Relaxed structures: ZrCr2

In ZrCr2, one Zr atom in 8 was replaced by Y, Mo or W. All runs used one cell of 24 atoms, in which the atoms and the lattice relaxed.

Y substituting for Zr in ZrCr2 (Fd-3m), 1 in 8, relaxed in r2SCAN (VASP):
{"group": "P-43m", "cell": {"a": 7.119}, "sites": [["Cr", "4e", 0.3762, 0.3762, 0.6238], ["Cr", "12i", 0.1273, 0.1273, 0.6216], ["Y", "1a", 0, 0, 0], ["Zr", "3c", 0, 0.5, 0.5], ["Zr", "4e", 0.2502, 0.2502, 0.2502]]}

Y substituting for Zr in ZrCr2 (Fd-3m), 1 in 8, relaxed in PBEsol (VASP):
{"group": "P-43m", "cell": {"a": 7.07}, "sites": [["Cr", "4e", 0.3761, 0.3761, 0.6239], ["Cr", "12i", 0.1271, 0.1271, 0.6219], ["Y", "1a", 0, 0, 0], ["Zr", "3c", 0, 0.5, 0.5], ["Zr", "4e", 0.2502, 0.2502, 0.2502]]}

Mo substituting for Zr in ZrCr2 (Fd-3m), 1 in 8, relaxed in r2SCAN (VASP):
{"group": "P-43m", "cell": {"a": 7.049}, "sites": [["Cr", "4e", 0.3734, 0.3734, 0.6266], ["Cr", "12i", 0.1229, 0.1229, 0.628], ["Mo", "1a", 0, 0, 0], ["Zr", "3c", 0, 0.5, 0.5], ["Zr", "4e", 0.2485, 0.2485, 0.2485]]}

Mo substituting for Zr in ZrCr2 (Fd-3m), 1 in 8, relaxed in PBEsol (VASP):
{"group": "P-43m", "cell": {"a": 7.007}, "sites": [["Cr", "4e", 0.3735, 0.3735, 0.6265], ["Cr", "12i", 0.1231, 0.1231, 0.6278], ["Mo", "1a", 0, 0, 0], ["Zr", "3c", 0, 0.5, 0.5], ["Zr", "4e", 0.2484, 0.2484, 0.2484]]}

W substituting for Zr in ZrCr2 (Fd-3m), 1 in 8, relaxed in r2SCAN (VASP):
{"group": "P-43m", "cell": {"a": 7.047}, "sites": [["Cr", "4e", 0.3732, 0.3732, 0.6268], ["Cr", "12i", 0.1225, 0.1225, 0.6287], ["W", "1a", 0, 0, 0], ["Zr", "3c", 0, 0.5, 0.5], ["Zr", "4e", 0.2489, 0.2489, 0.2489]]}

W substituting for Zr in ZrCr2 (Fd-3m), 1 in 8, relaxed in PBEsol (VASP):
{"group": "P-43m", "cell": {"a": 7.006}, "sites": [["Cr", "4e", 0.3733, 0.3733, 0.6267], ["Cr", "12i", 0.1227, 0.1227, 0.6284], ["W", "1a", 0, 0, 0], ["Zr", "3c", 0, 0.5, 0.5], ["Zr", "4e", 0.2488, 0.2488, 0.2488]]}
